Hexagonal Ni6PGa2 from first principles

Ni6PGa2 was modelled from Ti6BSi2 (P-62m) by replacing Ti by Ni, then replacing Si by Sn, then replacing B by P, then replacing Sn by Ga.

Our DFT code relaxed the cell in PBE, with our DFT code's soft PAW datasets, plane waves to 420 eV, Gaussian smearing of 0.1 eV. A copy was also relaxed with the machine-learned potential PET-OMat-S and PBEsol (VASP).

Computing times, on virtual CPUs of a shared Intel Xeon (Granite Rapids) server
Method | k-points | One run
PBE (our DFT code) | 6×6×10 | 90 s on 1 CPU
PBEsol (VASP) | 6×6×10 | not given
r2SCAN (VASP) | 6×6×10 | not given
PET-OMat-S | n/a | under 1 s on 1 CPU
One run is the wall time to compute the 9-atom cell from scratch, at fixed geometry with those k-points, plus any analysis of its bands, orbitals and charges, which differs between methods.

The density of states is a broadened average over interpolated bands, and can be 20% or more from the value at the Fermi level itself. The properties listed below are for a state with no moment on Ni. The formation energy's elemental references include orthorhombic P.

data_Ni6PGa2
_symmetry_space_group_name_H-M 'P-62m'
_symmetry_Int_Tables_number 189
_cell_length_a 6.307
_cell_length_b 6.307
_cell_length_c 3.088
_cell_angle_alpha 90
_cell_angle_beta 90
_cell_angle_gamma 120
loop_
_atom_site_label
_atom_site_fract_x
_atom_site_fract_y
_atom_site_fract_z
P1 0 0 0
Ga1 0.3333 0.6667 0.5
Ni1 0 0.2504 0.5
Ni2 0 0.6188 0

Method | Formation energy (eV/atom) | Volume per atom (Å³) | Bulk modulus (GPa) | Density of states within 0.4 eV of E_F (states/eV per atom)
PBE | −0.403 | 11.82 | n/a | 0.49
PET-OMat-S | −0.407 | 11.74 | 167 | n/a
PBEsol | −0.459 | 11.31 | n/a | 0.46

It has no band gap in PBE, and the states at the Fermi level are mainly Ni d.

At 0 K, PET-OMat-S finds no imaginary vibration in a supercell of 18 atoms.